Relaxed structures: Sn5S6Se4

In Sn5S6Se4, one Se atom in 8 (site 3 of 4) was replaced by P, Cl or Sb. All runs used one cell of 30 atoms, in which the atoms and the lattice relaxed.

Sn5S6Se4 (Cm), relaxed in r2SCAN+D3(BJ):
{"group": "Cm", "cell": {"a": 13.778, "b": 3.729, "c": 14.262, "beta": 92.57}, "sites": [["S", "2a", 0.0642, 0.5, 0.1144], ["S", "2a", 0.1643, 0, 0.9179], ["S", "2a", 0.2615, 0.5, 0.7181], ["S", "2a", 0.3409, 0.5, 0.0826], ["S", "2a", 0.4396, 0, 0.8891], ["S", "2a", 0.4629, 0.5, 0.3108], ["Se", "2a", 0.0284, 0, 0.687], ["Se", "2a", 0.1299, 0.5, 0.4819], ["Se", "2a", 0.2301, 0, 0.2768], ["Se", "2a", 0.3715, 0, 0.5183], ["Sn", "2a", 0.0019, 0, 0.0009], ["Sn", "2a", 0.1015, 0.5, 0.8054], ["Sn", "2a", 0.1997, 0, 0.6033], ["Sn", "2a", 0.301, 0.5, 0.397], ["Sn", "2a", 0.4021, 0, 0.1964]]}

Sn5S6Se4 (started in Cm), relaxed in rVV10 (doubtful: it relaxed to a cell whose proportions differ from the given one's by over 8%):
30
Lattice="-6.794 1.911 0.2272 -0.0005 7.6424 0.0004 0.6954 -3.822 -14.4884" pbc="T T T"
S -1.651 -0.001 -13.262
S -1.651 3.82 -13.261
S -5.298 0 -12.654
S -5.298 3.821 -12.653
Sn -0.829 -1.911 -11.636
Sn -0.829 1.91 -11.635
S -3.113 1.91 -10.32
S -3.113 5.731 -10.32
Se 0.154 -0.001 -9.925
Se 0.154 3.821 -9.925
Sn -2.294 0 -8.658
Sn -2.294 3.821 -8.658
Se -4.758 0 -7.376
Se -4.759 3.821 -7.376
Se -1.369 1.911 -6.89
Se -1.369 5.732 -6.889
Sn -3.82 1.911 -5.611
Sn -3.82 5.732 -5.61
S -6.136 1.911 -4.309
S -6.136 5.732 -4.309
Se -2.873 0.001 -3.871
Se -2.873 3.822 -3.871
Sn -5.329 3.822 -2.655
Sn -5.329 7.643 -2.655
S -0.845 1.91 -1.644
S -0.845 5.732 -1.644
S -4.517 1.911 -1.013
S -4.517 5.733 -1.013
Sn -0.014 3.821 -0.005
Sn -0.015 7.642 -0.005

P substituting for Se (site 3 of 4) in Sn5S6Se4 (Cm), 1 in 8, spin-polarized, relaxed in r2SCAN+D3(BJ):
30
Lattice="-6.6752 1.8653 0.1073 -0.0099 7.43 -0.0057 0.4211 -3.7057 -14.4625" pbc="T T T"
S -1.85 0.017 -13.22
S -1.851 3.712 -13.225
S -5.447 0.021 -12.789
S -5.441 3.729 -12.799
Sn -1.014 -1.848 -11.643
Sn -1.001 1.866 -11.635
S -3.255 5.571 -10.391
S -3.218 1.88 -10.281
Se -0.038 0.011 -9.969
Se -0.031 3.726 -9.977
Sn -2.428 -0.014 -8.729
Sn -2.394 3.777 -8.685
Se -4.803 3.722 -7.387
Se -4.884 -0.036 -7.345
P -1.578 5.649 -7.052
Se -1.515 1.863 -6.943
Sn -3.896 1.857 -5.674
Sn -3.794 5.57 -5.644
S -6.113 1.861 -4.353
S -6.068 5.573 -4.376
Se -2.91 0.036 -3.954
Se -2.908 3.689 -3.961
Sn -5.288 3.721 -2.745
Sn -5.291 7.433 -2.749
S -0.855 1.856 -1.604
S -0.857 5.568 -1.617
S -4.468 1.866 -1.138
S -4.47 5.578 -1.146
Sn -0.022 3.715 -0.014
Sn -0.024 7.427 -0.016

P substituting for Se (site 3 of 4) in Sn5S6Se4 (Cm), 1 in 8, spin-polarized, relaxed in rVV10 (doubtful: it relaxed to a cell whose proportions differ from the given one's by over 8%):
30
Lattice="-6.5708 1.9242 0.2386 -0.0177 7.6353 -0.0035 0.6976 -3.8126 -14.7234" pbc="T T T"
S -1.615 0.014 -13.451
S -1.616 3.806 -13.458
S -5.051 0.026 -12.876
S -5.045 3.83 -12.889
Sn -0.775 -1.904 -11.841
Sn -0.757 1.91 -11.827
S -3.054 5.718 -10.553
S -3.013 1.931 -10.434
Se 0.223 0.006 -10.113
Se 0.236 3.824 -10.136
Sn -2.211 -0.016 -8.836
Sn -2.168 3.88 -8.793
Se -4.659 3.843 -7.463
Se -4.785 -0.041 -7.392
P -1.354 5.806 -7.141
Se -1.31 1.916 -6.999
Sn -3.755 1.914 -5.7
Sn -3.617 5.734 -5.653
S -5.949 5.737 -4.357
S -6.005 1.916 -4.329
Se -2.729 0.052 -3.926
Se -2.736 3.788 -3.936
Sn -5.166 3.834 -2.681
Sn -5.168 7.644 -2.683
S -0.867 1.906 -1.627
S -0.871 5.721 -1.646
S -4.322 1.927 -1.042
S -4.327 5.737 -1.049
Sn -0.015 3.817 -0.005
Sn -0.018 7.631 -0.004

Cl substituting for Se (site 3 of 4) in Sn5S6Se4 (Cm), 1 in 8, relaxed in r2SCAN+D3(BJ):
30
Lattice="-6.9172 1.8697 0.0884 -0.0076 7.4543 0.0042 0.4201 -3.7365 -14.3046" pbc="T T T"
S -1.88 -0.01 -13.104
S -1.889 3.719 -13.1
S -5.695 -0.003 -12.625
S -5.702 3.725 -12.614
Sn -1.059 -1.871 -11.518
Sn -1.059 1.855 -11.531
S -3.368 1.854 -10.293
S -3.326 5.586 -10.173
Se -0.142 -0.009 -9.8
Se -0.146 3.725 -9.802
Sn -2.556 0.062 -8.674
Sn -2.555 3.649 -8.674
Se -4.873 -0.02 -7.364
Se -4.869 3.746 -7.367
Cl -1.619 5.592 -6.954
Se -1.567 1.853 -6.924
Sn -3.968 1.865 -5.595
Sn -4.128 5.594 -5.541
S -6.267 1.867 -4.338
S -6.341 5.597 -4.308
Se -3.049 -0.017 -3.91
Se -3.058 3.752 -3.906
Sn -5.479 3.721 -2.713
Sn -5.479 7.471 -2.708
S -0.825 1.859 -1.605
S -0.826 5.593 -1.594
S -4.659 1.872 -1.113
S -4.672 5.596 -1.117
Sn -0.007 0.003 0.001
Sn -0.007 3.725 -0.002

Cl substituting for Se (site 3 of 4) in Sn5S6Se4 (Cm), 1 in 8, relaxed in rVV10 (doubtful: it relaxed to a cell whose proportions differ from the given one's by over 8%):
30
Lattice="-6.7921 1.93 0.2377 -0.0165 7.6619 -0.0101 0.7307 -3.8133 -14.4862" pbc="T T T"
Sn 0.73 -3.809 -14.484
Sn -6.062 1.946 -14.252
S -1.618 0.017 -13.265
S -1.635 3.844 -13.273
S -5.249 0.03 -12.627
S -5.255 3.874 -12.622
Sn -0.79 1.935 -11.667
Sn -0.791 -1.899 -11.646
S -3.154 1.918 -10.4
S -3.118 5.771 -10.286
Se 0.15 0.015 -9.884
Se 0.139 3.857 -9.903
Sn -2.333 0.088 -8.741
Sn -2.337 3.771 -8.749
Se -4.702 -0.015 -7.37
Se -4.71 3.873 -7.38
Se -1.325 1.919 -6.924
Cl -1.4 5.776 -6.944
Sn -3.772 1.929 -5.575
Sn -3.935 5.764 -5.532
S -6.11 1.925 -4.3
S -6.188 5.756 -4.275
Se -2.825 -0.01 -3.861
Se -2.844 3.878 -3.863
Sn -5.319 3.836 -2.63
Sn -5.321 7.688 -2.63
S -0.837 1.909 -1.645
S -0.84 5.749 -1.634
S -4.481 1.94 -0.994
S -4.499 5.761 -1.002
